Relaxed structures: InGa2Al2Sb5

One point defect at a time was put into InGa2Al2Sb5: Sb-on-Ga antisite (site 1 of 2); Sb vacancy (next to 1 Ga and 3 In). The perfect cell has 30 atoms. Its lattice was held, and the atoms relaxed.

InGa2Al2Sb5 (Cm), relaxed in PBEsol (VASP):
{"group": "Cm", "cell": {"a": 7.615, "b": 4.396, "c": 18.142, "beta": 98.04}, "sites": [["Al", "2a", 0.0997, 0.5, 0.7988], ["Al", "2a", 0.2004, 0, 0.6015], ["Ga", "2a", 0.302, 0.5, 0.406], ["Ga", "2a", 0.4983, 0.5, 0.9949], ["In", "2a", 0.3994, 0, 0.198], ["Sb", "2a", 0.0498, 0.5, 0.6499], ["Sb", "2a", 0.1509, 0, 0.4528], ["Sb", "2a", 0.2531, 0.5, 0.2591], ["Sb", "2a", 0.3473, 0, 0.0419], ["Sb", "2a", 0.4492, 0.5, 0.8471]]}

A neutral Sb-on-Ga antisite (site 1 of 2) in InGa2Al2Sb5 (Cm), 30-atom cell, spin-polarized, relaxed in PBEsol (VASP):
30
Lattice="-6.5947 3.8075 0 6.5947 3.8075 0 -2.1982 -1.2692 -17.9635" pbc="T T T"
Sb -1.978 1.14 -17.122
Sb 2.196 1.524 -17.122
Sb -0.239 4.939 -17.083
In -2.181 1.256 -14.33
In 2.195 1.291 -14.33
In -0.026 5.062 -14.295
Sb -6.582 3.803 -13.27
Sb -2.226 3.792 -13.269
Sb 2.201 3.821 -13.27
Ga -6.584 3.805 -10.63
Ga -2.21 3.801 -10.637
Ga 2.202 3.818 -10.63
Sb 0 2.544 -9.852
Sb -2.193 6.343 -9.852
Sb -4.392 2.541 -9.82
Al -4.395 2.539 -7.172
Al -0.011 2.537 -7.195
Al -2.205 6.337 -7.195
Sb -2.2 1.254 -6.329
Sb 2.184 1.275 -6.329
Sb 0 5.077 -6.337
Al -2.184 1.244 -3.675
Al 2.184 1.294 -3.675
Al 0.038 5.099 -3.682
Sb -2.181 3.817 -2.97
Sb -6.58 3.813 -2.783
Sb 2.21 3.818 -2.783
Ga -6.591 3.8 -0.147
Ga 2.193 3.815 -0.147
Sb -2.214 3.798 -0.046

A neutral Sb vacancy (next to 1 Ga and 3 In) in InGa2Al2Sb5 (Cm), 30-atom cell, relaxed in PBEsol (VASP):
29
Lattice="-6.5947 3.8075 0 6.5947 3.8075 0 -2.1982 -1.2692 -17.9635" pbc="T T T"
Sb -2.2 1.299 -17.092
Sb -4.371 5.06 -17.092
Sb 0.002 5.078 -17.077
In -2.288 1.876 -14.221
In -3.916 4.695 -14.221
In -0.481 4.799 -14.195
Sb -0.056 0.047 -13.536
Sb 2.211 3.735 -13.536
Ga 0 0.012 -10.904
Ga 2.209 3.801 -10.904
Ga -2.19 3.812 -10.522
Sb -4.434 2.517 -9.944
Sb 0.047 2.523 -9.923
Sb 4.407 2.587 -9.923
Al -4.39 2.542 -7.222
Al -0.013 2.552 -7.209
Al -2.193 6.327 -7.209
Sb -2.199 1.259 -6.327
Sb 2.189 1.273 -6.327
Sb 0.009 5.082 -6.296
Al -2.191 1.267 -3.612
Al 2.2 1.277 -3.612
Al 0.014 5.085 -3.576
Sb 0.007 0.019 -2.701
Sb -2.201 3.806 -2.732
Sb 2.218 3.804 -2.701
Ga -2.183 3.816 -0.042
Ga 2.196 3.823 -0.001
Ga 0.013 7.605 -0.001
